Relaxed structures: Ta2NiAl3

Hydrostatic pressure was applied to Ta2NiAl3. The atoms and the lattice relaxed at each pressure.

Ta2NiAl3 (P63/mmc), relaxed in SOGGA (VASP):
{"group": "P6_3/mmc", "cell": {"a": 5.072, "c": 7.758}, "sites": [["Al", "6h", 0.1679, 0.3359, 0.75], ["Ni", "2a", 0, 0, 0], ["Ta", "4f", "1/3", "2/3", 0.0686]]}

Ta2NiAl3 (P63/mmc), relaxed in LDA (VASP):
{"group": "P6_3/mmc", "cell": {"a": 5.052, "c": 7.691}, "sites": [["Al", "6h", 0.1679, 0.3358, 0.75], ["Ni", "2a", 0, 0, 0], ["Ta", "4f", "1/3", "2/3", 0.0691]]}

Ta2NiAl3 (P63/mmc), relaxed in vdW-DF-cx (SIESTA):
{"group": "P6_3/mmc", "cell": {"a": 5.102, "c": 7.795}, "sites": [["Al", "6h", 0.168, 0.336, 0.75], ["Ni", "2a", 0, 0, 0], ["Ta", "4f", "1/3", "2/3", 0.0687]]}

Ta2NiAl3 (P63/mmc), at 5 GPa, relaxed in r2SCAN (our DFT code):
{"group": "P6_3/mmc", "cell": {"a": 5.042, "c": 7.741}, "sites": [["Al", "6h", 0.1678, 0.3355, 0.75], ["Ni", "2a", 0, 0, 0], ["Ta", "4f", "1/3", "2/3", 0.0681]]}

Ta2NiAl3 (P63/mmc), at 5 GPa, relaxed in PBEsol (our DFT code):
{"group": "P6_3/mmc", "cell": {"a": 5.033, "c": 7.699}, "sites": [["Al", "6h", 0.168, 0.336, 0.75], ["Ni", "2a", 0, 0, 0], ["Ta", "4f", "1/3", "2/3", 0.0685]]}

Ta2NiAl3 (P63/mmc), at 5 GPa, relaxed in SOGGA (VASP):
{"group": "P6_3/mmc", "cell": {"a": 5.026, "c": 7.698}, "sites": [["Al", "6h", 0.168, 0.336, 0.75], ["Ni", "2a", 0, 0, 0], ["Ta", "4f", "1/3", "2/3", 0.0683]]}

Ta2NiAl3 (P63/mmc), at 5 GPa, relaxed in r2SCAN+rVV10 (our DFT code):
{"group": "P6_3/mmc", "cell": {"a": 5.032, "c": 7.729}, "sites": [["Al", "6h", 0.1678, 0.3355, 0.75], ["Ni", "2a", 0, 0, 0], ["Ta", "4f", "1/3", "2/3", 0.068]]}

Ta2NiAl3 (P63/mmc), at 5 GPa, relaxed in HSE06 (our DFT code):
{"group": "P6_3/mmc", "cell": {"a": 5.045, "c": 7.735}, "sites": [["Al", "6h", 0.1677, 0.3353, 0.75], ["Ni", "2a", 0, 0, 0], ["Ta", "4f", "1/3", "2/3", 0.0681]]}

Ta2NiAl3 (P63/mmc), at 10 GPa, relaxed in r2SCAN (our DFT code):
{"group": "P6_3/mmc", "cell": {"a": 5.001, "c": 7.685}, "sites": [["Al", "6h", 0.1678, 0.3356, 0.75], ["Ni", "2a", 0, 0, 0], ["Ta", "4f", "1/3", "2/3", 0.0679]]}

Ta2NiAl3 (P63/mmc), at 10 GPa, relaxed in PBEsol (our DFT code):
{"group": "P6_3/mmc", "cell": {"a": 4.991, "c": 7.645}, "sites": [["Al", "6h", 0.1681, 0.3361, 0.75], ["Ni", "2a", 0, 0, 0], ["Ta", "4f", "1/3", "2/3", 0.0683]]}

Ta2NiAl3 (P63/mmc), at 10 GPa, relaxed in SOGGA (VASP):
{"group": "P6_3/mmc", "cell": {"a": 4.985, "c": 7.644}, "sites": [["Al", "6h", 0.168, 0.3361, 0.75], ["Ni", "2a", 0, 0, 0], ["Ta", "4f", "1/3", "2/3", 0.0681]]}

Ta2NiAl3 (P63/mmc), at 10 GPa, relaxed in r2SCAN+rVV10 (our DFT code):
{"group": "P6_3/mmc", "cell": {"a": 4.991, "c": 7.674}, "sites": [["Al", "6h", 0.1678, 0.3357, 0.75], ["Ni", "2a", 0, 0, 0], ["Ta", "4f", "1/3", "2/3", 0.0678]]}

Ta2NiAl3 (P63/mmc), at 10 GPa, relaxed in HSE06 (our DFT code):
{"group": "P6_3/mmc", "cell": {"a": 5.003, "c": 7.68}, "sites": [["Al", "6h", 0.1677, 0.3354, 0.75], ["Ni", "2a", 0, 0, 0], ["Ta", "4f", "1/3", "2/3", 0.0679]]}

Ta2NiAl3 (P63/mmc), at 20 GPa, relaxed in r2SCAN (our DFT code):
{"group": "P6_3/mmc", "cell": {"a": 4.93, "c": 7.587}, "sites": [["Al", "6h", 0.1679, 0.3358, 0.75], ["Ni", "2a", 0, 0, 0], ["Ta", "4f", "1/3", "2/3", 0.0676]]}

Ta2NiAl3 (P63/mmc), at 20 GPa, relaxed in PBEsol (our DFT code):
{"group": "P6_3/mmc", "cell": {"a": 4.919, "c": 7.548}, "sites": [["Al", "6h", 0.1682, 0.3363, 0.75], ["Ni", "2a", 0, 0, 0], ["Ta", "4f", "1/3", "2/3", 0.068]]}

Ta2NiAl3 (P63/mmc), at 20 GPa, relaxed in SOGGA (VASP):
{"group": "P6_3/mmc", "cell": {"a": 4.914, "c": 7.548}, "sites": [["Al", "6h", 0.1681, 0.3362, 0.75], ["Ni", "2a", 0, 0, 0], ["Ta", "4f", "1/3", "2/3", 0.0679]]}

Ta2NiAl3 (P63/mmc), at 20 GPa, relaxed in LDA (VASP):
{"group": "P6_3/mmc", "cell": {"a": 4.898, "c": 7.49}, "sites": [["Al", "6h", 0.1681, 0.3362, 0.75], ["Ni", "2a", 0, 0, 0], ["Ta", "4f", "1/3", "2/3", 0.0682]]}

Ta2NiAl3 (P63/mmc), at 20 GPa, relaxed in r2SCAN+rVV10 (our DFT code):
{"group": "P6_3/mmc", "cell": {"a": 4.921, "c": 7.577}, "sites": [["Al", "6h", 0.1679, 0.3359, 0.75], ["Ni", "2a", 0, 0, 0], ["Ta", "4f", "1/3", "2/3", 0.0676]]}

Ta2NiAl3 (P63/mmc), at 20 GPa, relaxed in HSE06 (our DFT code):
{"group": "P6_3/mmc", "cell": {"a": 4.932, "c": 7.581}, "sites": [["Al", "6h", 0.1678, 0.3356, 0.75], ["Ni", "2a", 0, 0, 0], ["Ta", "4f", "1/3", "2/3", 0.0677]]}

Ta2NiAl3 (P63/mmc), at 20 GPa, relaxed in vdW-DF-cx (SIESTA):
{"group": "P6_3/mmc", "cell": {"a": 4.939, "c": 7.59}, "sites": [["Al", "6h", 0.1682, 0.3364, 0.75], ["Ni", "2a", 0, 0, 0], ["Ta", "4f", "1/3", "2/3", 0.0679]]}
